Relaxed structures: Mg2PN3

The amount of Sb in Mg2PN3 was varied, by putting it in place of one Mg atom in cells of 48, 24 and 12 atoms. In each cell the atoms and the lattice relaxed.

Mg2PN3 (Cmc21), relaxed in vdW-DF2 (VASP):
{"group": "Cmc2_1", "cell": {"a": 9.775, "b": 5.681, "c": 4.877}, "sites": [["Mg", "8b", 0.1637, 0.1652, 0.5101], ["N", "4a", 0, 0.3867, 0.37], ["N", "8b", 0.1409, 0.1971, 0.943], ["P", "4a", 0, 0.3379, 0.0176]]}

Sb substituting for Mg in Mg2PN3 (Cmc21), 6.25% Sb, spin-polarized, relaxed in HSE06 (our DFT code):
48
Lattice="-0.0118 5.6934 4.7766 -0.0222 -5.6904 4.7729 9.7472 0.0087 -0.0351" pbc="T T T"
N 4.59 -0.448 0.732
Mg 6.453 1.845 2.226
Mg 1.593 -0.922 2.313
P 4.802 -0.868 2.308
P -0.006 1.942 2.281
Mg 3.272 1.89 2.317
Mg 8.147 -0.929 2.429
N 6.187 -1.671 2.64
N 1.354 1.133 2.629
N 8.374 1.145 2.567
N 3.468 -1.71 2.664
N 0.044 -2.221 2.993
N 9.737 3.488 2.966
N 4.841 0.659 3.05
Sb 6.664 3.631 4.596
P 4.777 -4.756 4.666
Mg 1.572 -4.746 4.738
Mg 8.157 -4.698 4.725
P 0.005 -1.915 4.663
Mg 3.187 -1.89 4.699
P 4.8 0.86 4.726
Mg 8.158 0.98 4.689
P 0.078 3.766 4.671
Mg 6.394 -1.856 4.768
Mg 1.597 0.951 4.771
Mg 3.335 3.768 4.783
N 6.192 -3.985 4.93
N 3.448 -3.873 4.934
N 8.372 -1.102 4.898
N 1.439 4.557 4.978
N 1.333 -1.097 5.065
N 3.496 1.732 5.084
N 8.545 4.691 5.067
N 6.224 1.431 5.199
N -0.012 -3.439 5.384
N 4.689 -0.673 5.373
N 0.013 2.246 5.388
P 4.793 -0.93 7.026
Mg 8.196 -0.877 6.972
N 6.254 -1.712 7.149
P 0.004 1.939 7.07
Mg 1.609 -0.953 7.182
Mg 3.251 1.926 7.19
Mg 6.411 1.892 7.246
N 1.348 1.111 7.406
N 8.381 1.164 7.389
N 3.514 -1.789 7.464
N 4.802 0.564 7.781

Sb substituting for Mg in Mg2PN3 (Cmc21), 6.25% Sb, spin-polarized, relaxed in PBEsol (our DFT code):
48
Lattice="0.0005 5.7127 4.7757 -0.0262 -5.7087 4.7707 9.7878 0.0226 -0.0263" pbc="T T T"
N 4.637 -0.475 0.708
Mg 6.469 1.864 2.25
Mg 1.605 -0.932 2.316
P 4.829 -0.879 2.304
Mg 3.277 1.893 2.326
P 9.777 1.975 2.26
Mg 8.195 -0.902 2.442
N 6.23 -1.673 2.634
N 1.356 1.129 2.625
N 8.397 1.179 2.591
N 3.49 -1.729 2.659
N 0.043 -2.221 2.989
N 4.854 0.659 3.033
N 0 3.503 2.999
Sb 6.721 3.673 4.636
P 4.796 -4.768 4.662
Mg 8.184 -4.683 4.727
P 0.006 -1.913 4.665
Mg 3.207 -1.903 4.711
P 4.812 0.865 4.717
Mg 8.191 1.018 4.717
P 0.103 3.797 4.676
Mg 1.562 -4.766 4.751
Mg 6.433 -1.853 4.771
Mg 1.592 0.952 4.769
Mg 3.368 3.768 4.779
N 6.212 -3.982 4.932
N 3.45 -3.899 4.944
N 8.405 -1.077 4.907
N 1.489 4.568 4.973
N 1.348 -1.098 5.065
N 3.492 1.728 5.074
N 8.639 4.774 5.095
N 6.235 1.461 5.182
N -0.021 -3.447 5.379
N 4.724 -0.682 5.362
N 0.025 2.261 5.382
P 4.82 -0.934 7.026
Mg 8.235 -0.868 6.994
P 0.009 1.949 7.068
N 6.288 -1.716 7.162
Mg 1.622 -0.955 7.188
Mg 3.262 1.923 7.187
Mg 6.439 1.91 7.24
N 1.356 1.111 7.411
N 8.409 1.187 7.38
N 3.53 -1.798 7.454
N 4.828 0.577 7.768

Sb substituting for Mg in Mg2PN3 (Cmc21), 6.25% Sb, spin-polarized, relaxed in r2SCAN (our DFT code):
48
Lattice="-0.0141 5.6993 4.7825 -0.0189 -5.6989 4.7819 9.7621 0.004 -0.0339" pbc="T T T"
N 4.604 -0.453 0.73
Mg 6.464 1.849 2.225
Mg 1.595 -0.925 2.318
P 4.812 -0.872 2.313
P -0.006 1.94 2.282
Mg 3.277 1.892 2.325
Mg 8.159 -0.941 2.438
N 1.358 1.132 2.634
N 8.385 1.138 2.567
N 3.471 -1.712 2.667
N 6.196 -1.677 2.653
N 0.047 -2.223 2.995
N 9.749 3.49 2.969
N 4.852 0.665 3.052
Sb 6.674 3.618 4.595
Mg 1.579 -4.752 4.748
P 4.789 -4.763 4.675
Mg 8.173 -4.714 4.741
P 0.007 -1.916 4.669
Mg 3.188 -1.896 4.705
P 4.807 0.861 4.734
Mg 8.17 0.976 4.695
P 0.079 3.769 4.679
Mg 6.401 -1.857 4.784
Mg 1.601 0.951 4.781
Mg 3.34 3.774 4.79
N 6.209 -3.992 4.934
N 3.457 -3.879 4.948
N 8.386 -1.107 4.905
N 1.442 4.564 4.985
N 1.337 -1.098 5.074
N 3.502 1.739 5.09
N 8.56 4.688 5.086
N 6.237 1.413 5.226
N -0.008 -3.448 5.389
N 4.683 -0.677 5.375
N 0.014 2.241 5.392
P 4.793 -0.933 7.032
Mg 8.206 -0.886 6.983
N 6.26 -1.714 7.137
P 0.006 1.935 7.082
Mg 1.611 -0.957 7.196
Mg 3.259 1.927 7.2
Mg 6.424 1.886 7.27
N 1.355 1.11 7.417
N 8.396 1.154 7.406
N 3.515 -1.794 7.477
N 4.804 0.565 7.79

Sb substituting for Mg in Mg2PN3 (Cmc21), 6.25% Sb, spin-polarized, relaxed in vdW-DF2 (VASP):
48
Lattice="-0.0086 5.7382 4.9249 -0.0141 -5.741 4.9279 9.8539 0.0045 -0.0242" pbc="T T T"
N 4.656 -0.489 0.765
Mg 6.534 1.87 2.273
Mg 1.622 -0.931 2.364
P 4.863 -0.888 2.392
Mg 3.302 1.916 2.373
P -0.004 1.955 2.373
Mg 8.243 -0.936 2.484
N 6.268 -1.696 2.75
N 1.374 1.141 2.74
N 8.463 1.155 2.696
N 3.51 -1.73 2.772
N 0.044 -2.224 3.108
N -0.001 3.538 3.115
N 4.899 0.68 3.153
Sb 6.754 3.644 4.724
P 4.839 -4.804 4.843
P 0.01 -1.931 4.828
Mg 3.221 -1.925 4.818
Mg 8.244 0.969 4.82
P 0.099 3.807 4.844
Mg 1.607 -4.793 4.864
Mg 8.258 -4.749 4.852
Mg 6.47 -1.885 4.914
P 4.852 0.862 4.881
Mg 1.618 0.954 4.876
Mg 3.367 3.802 4.883
N 6.278 -4.033 5.116
N 8.467 -1.12 5.095
N 3.495 -3.921 5.153
N 1.359 -1.11 5.239
N 3.534 1.752 5.246
N 1.478 4.592 5.173
N 8.677 4.744 5.293
N 6.293 1.409 5.402
N 4.72 -0.695 5.548
N -0.004 -3.493 5.575
N 0.021 2.24 5.573
P 4.836 -0.936 7.248
Mg 8.278 -0.892 7.177
N 6.314 -1.724 7.348
P 0.013 1.945 7.311
Mg 1.628 -0.955 7.359
Mg 3.292 1.94 7.358
Mg 6.493 1.894 7.457
N 3.541 -1.794 7.713
N 1.379 1.121 7.672
N 8.48 1.156 7.658
N 4.851 0.591 8.042

Sb substituting for Mg in Mg2PN3 (Cmc21), 12.5% Sb, spin-polarized, relaxed in HSE06 (our DFT code):
24
Lattice="-0.0255 -5.7361 -0.0063 -4.843 2.8408 -4.8021 4.925 2.885 -4.8606" pbc="T T T"
N 0.091 2.28 -9.037
Mg 1.711 -1.013 -7.43
P 0.085 1.967 -7.381
N 1.496 1.097 -7.237
Mg -1.546 -0.932 -7.131
N -1.263 1.176 -7.018
N 0.151 3.442 -6.579
Sb 1.828 0.835 -4.983
Mg -1.519 0.983 -4.965
P -0.048 -2.005 -4.888
Mg -3.27 -1.913 -4.848
Mg 3.296 -1.897 -4.815
N -1.344 -1.022 -4.788
N -3.429 1.706 -4.668
N 3.693 1.834 -4.432
N 1.343 -1.433 -4.346
N -0.49 -3.336 -4.024
Mg -1.515 -0.946 -2.641
P -0.115 -3.783 -2.468
Mg 1.569 -0.951 -2.331
N 1.338 1.204 -2.18
N -1.359 1.031 -2.036
N -0.107 -2.242 -1.726
P 0.032 -1.938 -0.093

Sb substituting for Mg in Mg2PN3 (Cmc21), 12.5% Sb, spin-polarized, relaxed in PBEsol (our DFT code):
24
Lattice="-0.0283 -5.7495 -0.0056 -4.8702 2.8457 -4.8138 4.9375 2.8946 -4.8545" pbc="T T T"
N 0.077 2.285 -9.051
Mg 1.697 -1.017 -7.429
P 0.069 1.966 -7.388
N 1.481 1.086 -7.25
Mg -1.561 -0.937 -7.138
N -1.294 1.179 -7.029
N 0.144 3.454 -6.59
Sb 1.821 0.836 -4.952
Mg -1.53 0.978 -4.971
P -0.06 -2.006 -4.898
Mg -3.298 -1.922 -4.851
Mg 3.302 -1.889 -4.803
N -1.371 -1.032 -4.791
N -3.434 1.707 -4.689
N 1.336 -1.415 -4.351
N 3.726 1.868 -4.408
N -0.454 2.392 -4.035
Mg -1.54 -0.953 -2.632
P -0.121 -3.794 -2.469
Mg 1.568 -0.953 -2.32
N 1.346 1.203 -2.187
N -1.372 1.033 -2.039
N -0.115 -2.242 -1.735
P 0.036 -1.934 -0.092

Sb substituting for Mg in Mg2PN3 (Cmc21), 12.5% Sb, spin-polarized, relaxed in r2SCAN (our DFT code):
24
Lattice="-0.0165 -5.7386 -0.0041 -4.8653 2.8515 -4.8182 4.9279 2.8803 -4.8661" pbc="T T T"
N 0.07 2.284 -9.063
Mg 1.709 -1.016 -7.45
P 0.069 1.97 -7.403
N 1.482 1.093 -7.281
Mg -1.553 -0.93 -7.143
N -1.283 1.184 -7.033
N 0.145 3.45 -6.596
Sb 1.828 0.816 -4.993
Mg -1.525 0.988 -4.979
P -0.05 -2.001 -4.896
Mg -3.286 -1.903 -4.85
Mg 3.299 -1.903 -4.819
N -1.351 -1.02 -4.798
N -3.435 1.711 -4.69
N 3.711 1.84 -4.421
N 1.343 -1.427 -4.344
N -0.481 -3.339 -4.034
Mg -1.525 -0.946 -2.646
P -0.112 -3.785 -2.469
Mg 1.571 -0.953 -2.319
N 1.335 1.207 -2.174
N -1.371 1.032 -2.043
N -0.112 -2.235 -1.73
P 0.038 -1.934 -0.093

Sb substituting for Mg in Mg2PN3 (Cmc21), 12.5% Sb, spin-polarized, relaxed in vdW-DF2 (VASP):
24
Lattice="-0.0166 -5.7979 0 -4.9353 2.8846 -4.9393 4.995 2.9135 -4.9849" pbc="T T T"
N 0.044 2.306 -9.285
Mg 1.72 -1.014 -7.643
P 0.047 2.002 -7.582
N 1.484 1.125 -7.456
Mg -1.58 -0.926 -7.356
N -1.31 1.201 -7.177
N 0.119 3.516 -6.761
Sb 1.86 0.824 -5.133
Mg -1.561 0.988 -5.108
P -0.052 -2.028 -4.995
Mg -3.334 -1.924 -4.979
Mg 3.344 -1.923 -4.981
N -1.37 -1.043 -4.858
N -3.472 1.719 -4.78
N 3.795 1.892 -4.525
N 1.369 -1.468 -4.448
N -0.442 2.385 -4.136
Mg -1.561 -0.938 -2.704
P -0.107 -3.825 -2.523
Mg 1.601 -0.963 -2.412
N 1.356 1.212 -2.203
N -1.398 1.063 -2.096
N -0.101 -2.236 -1.77
P 0.049 -1.945 -0.087

Sb substituting for Mg in Mg2PN3 (Cmc21), 25% Sb, spin-polarized, relaxed in HSE06 (our DFT code):
12
Lattice="-0.139 -0.0244 4.9633 4.8391 -2.9095 -0.129 4.9114 3.0361 -0.1584" pbc="T T T"
N 3.648 2.007 0.082
N 6.286 1.351 0.318
N 4.329 -0.423 0.695
Mg 8.158 -0.77 2.091
Mg 6.509 2.014 2.2
P 4.7 -0.809 2.26
N 6.21 -1.544 2.4
N 3.517 -1.791 2.757
N 4.716 0.668 3.094
Sb 1.675 0.974 4.626
Mg 3.137 -1.953 4.787
P 4.726 0.879 4.792

Sb substituting for Mg in Mg2PN3 (Cmc21), 25% Sb, spin-polarized, relaxed in PBEsol (our DFT code):
12
Lattice="-0.1156 -0.0199 4.964 4.8508 -2.8879 -0.1083 4.9339 3.0314 -0.1319" pbc="T T T"
N 3.674 2.022 0.108
N 6.317 1.394 0.338
N 4.357 -0.418 0.705
Mg 8.193 -0.767 2.145
P 4.732 -0.814 2.279
N 6.238 -1.578 2.399
Mg 1.594 -0.993 2.38
N 3.521 -1.775 2.767
N 4.773 0.679 3.105
Sb 1.692 0.976 4.693
Mg 3.168 -1.924 4.797
P 4.775 0.899 4.806

Sb substituting for Mg in Mg2PN3 (Cmc21), 25% Sb, spin-polarized, relaxed in r2SCAN (our DFT code):
12
Lattice="-0.1334 -0.0257 4.9766 4.859 -2.9219 -0.1226 4.9159 3.0232 -0.1541" pbc="T T T"
N 3.663 2.002 0.094
N 6.304 1.341 0.327
N 4.345 -0.436 0.7
Mg 8.181 -0.796 2.108
Mg 6.518 1.995 2.221
P 4.714 -0.824 2.27
N 6.227 -1.564 2.405
N 3.525 -1.8 2.769
N 4.736 0.663 3.104
Sb 1.679 0.954 4.643
Mg 3.156 -1.964 4.802
P 4.746 0.871 4.811

Sb substituting for Mg in Mg2PN3 (Cmc21), 25% Sb, spin-polarized, relaxed in vdW-DF2 (VASP):
12
Lattice="-0.1025 -0.0266 5.0874 4.9707 -2.9728 -0.092 4.9927 3.0157 -0.1255" pbc="T T T"
N 3.771 2.015 0.169
N 6.43 1.339 0.357
N 4.453 -0.479 0.742
Mg 8.354 -0.854 2.203
P 4.82 -0.865 2.349
Mg 6.632 1.94 2.303
N 6.347 -1.633 2.486
N 3.591 -1.824 2.857
N 4.856 0.666 3.199
Sb 1.731 0.915 4.782
Mg 3.261 -2.001 4.914
P 4.876 0.866 4.958
